Sc4Ga3BN8 (Pm)

This crystal was built from In4Ga3AlN8 (Pm; itself made from InN by substitution) by replacing Al by B, then replacing In by Sc.

The geometry is from PBE (VASP, 520 eV cutoff) under symmetry constraints. Values from the machine-learned potential PET-OMat-S follow a separate relaxation.

Computing times, on virtual CPUs of a shared server
Method | k-points | One run
PBE (VASP) | 6×10×3 | 3.1 min on 6 CPUs
PET-OMat-S | n/a | under 1 s on 1 CPU
One run is the wall time to compute the 16-atom cell from scratch, at fixed geometry with those k-points, plus any analysis of its bands, orbitals and charges, which differs between methods.

A machine-learned potential finds that this structure, once disturbed, distorts and gains at least 115 meV per atom.

The crystal is monoclinic (Pm). Its primitive cell in extended XYZ format, in Å:
16
Lattice="5.806 0 -0.0026 0 3.3367 0 0.0011 0 10.2165" pbc="T T T"
N 4.881 1.668 4.462
N 1.01 1.668 1.863
N 4.902 1.668 9.378
N 0.565 1.668 7.201
N 1.908 0 4.804
N 3.867 0 1.722
N 1.919 0 9.613
N 4.028 0 7.368
B 4.987 1.668 7.833
Ga 0.987 1.668 10.128
Ga 0.863 1.668 5.196
Ga 3.89 0 9.911
Sc 4.847 1.668 2.385
Sc 1.977 0 2.528
Sc 1.84 0 7.553
Sc 3.991 0 5.295

Sc has 4 N at 2.04 to 2.28 Å; Ga has 4 N at 1.93 to 2.03 Å; B has 4 N at 1.52 to 1.98 Å.

Method | Band gap (eV) | Formation energy (eV/atom) | Volume per atom (Å³) | Harmonic-mean electron mass (m_e)
PBE | 2.01 | −0.939 | 12.37 | 0.326
PET-OMat-S | n/a | −0.989 | 12.37 | n/a

In PBE the gap is indirect; the valence edge is mainly N p; the conduction edge is mainly N s and Ga s.

At 0 K, PET-OMat-S finds it unstable, with imaginary vibration at the zone centre (down to 532i cm⁻¹).